Tetragonal Pt5CdSi from first principles

Pt5CdSi was modelled from Pt5AgSi (P4/mmm) by replacing Ag by Cd.

We optimised the atoms and lattice with plane-wave r2SCAN in our DFT code, keeping the symmetry. For comparison we relaxed it with the hybrid HSE06 (our DFT code), PBEsol (our DFT code) and r2SCAN+SOC (our DFT code).

Computing times, on virtual CPUs of a shared AMD EPYC server
Method | k-points | One run
r2SCAN (our DFT code) | 9×9×5 | 42 s on 1 CPU
r2SCAN (VASP) | 9×9×5 | not given
PBEsol (our DFT code) | 9×9×5 | 26 s on 1 CPU
r2SCAN+SOC (our DFT code) | 9×9×5 | 78 s on 1 CPU
HSE06 (our DFT code) | 7×7×4 | 43 s on 4 CPUs
HISS+SOC (our DFT code) | 7×7×4 | 1.7 min on 12 CPUs
One run is the wall time to compute the 7-atom cell from scratch, at fixed geometry with those k-points, plus any analysis of its bands, orbitals and charges, which differs between methods.

HSE06 tends to make a metal's bands too wide and its moments too large, so a GGA is often nearer to measurement. The density of states is a broadened average over interpolated bands, and can be 20% or more from the value at the Fermi level itself.

The crystal is tetragonal (P4/mmm). Its primitive cell in JSON:
{"lattice_angstrom": [[3.9433, 0.0, 0.0], [0.0, 3.9433, 0.0], [0.0, 0.0, 7.1397]], "species": ["Si", "Cd", "Pt", "Pt", "Pt", "Pt", "Pt"], "fractional": [[0.0, 0.0, 0.5], [0.5, 0.5, 0.0], [0.0, 0.0, 0.0], [0.0, 0.5, 0.2976], [0.0, 0.5, 0.7024], [0.5, 0.0, 0.2976], [0.5, 0.0, 0.7024]]}

Property | r2SCAN | HSE06 | PBEsol | r2SCAN+SOC
Formation energy (eV/atom) | −0.478 | −0.563 | −0.429 | −0.437
Volume per atom (Å³) | 15.86 | 15.79 | 15.60 | 15.83
Bulk modulus (GPa) | 213 | 210 | 223 | n/a
Density of states at E_F (states/eV per atom) | 0.57 | 0.45 | 0.62 | 0.57
Shear modulus (GPa) | 65 | 66 | 69 | n/a
Debye temperature from elasticity (K) | 264 | 266 | 270 | n/a
Highest phonon at Γ (cm⁻¹) | n/a | 368 | 374 | n/a

It has no band gap in r2SCAN, and the states at the Fermi level are mainly Pt d. It has none in HSE06 or HISS+SOC either.

At 0 K, PBEsol finds no imaginary vibration at the zone centre.